Relaxed structures from a DFT study of 2H-MoS2 (P63/mmc) with Ta on 12.5% of the Mo sites (2.3×10²¹ cm⁻³); bulk layered crystal, periodic array of neutral dopants, at the undoped r2SCAN+rVV10 lattice

They can include metastable forms, forms that only their symmetry keeps from distorting, and reference structures, such as a clean host or a free molecule. Many lattices were held, and may come from another functional.

A doped cell (Mo7TaS16), relaxed in r2SCAN+rVV10 on the undoped crystal's lattice:
{"group": "P-6m2", "cell": {"a": 6.346, "c": 12.436}, "sites": [["Mo", "1e", "2/3", "1/3", 0], ["Mo", "3j", 0.1667, 0.3334, 0], ["Mo", "3k", 0.0005, 0.5003, 0.5], ["S", "2g", 0, 0, 0.1252], ["S", "2i", "2/3", "1/3", 0.3756], ["S", "6n", 0.0001, 0.5, 0.1253], ["S", "6n", 0.1686, 0.3372, 0.374], ["Ta", "1b", 0, 0, 0.5]]}
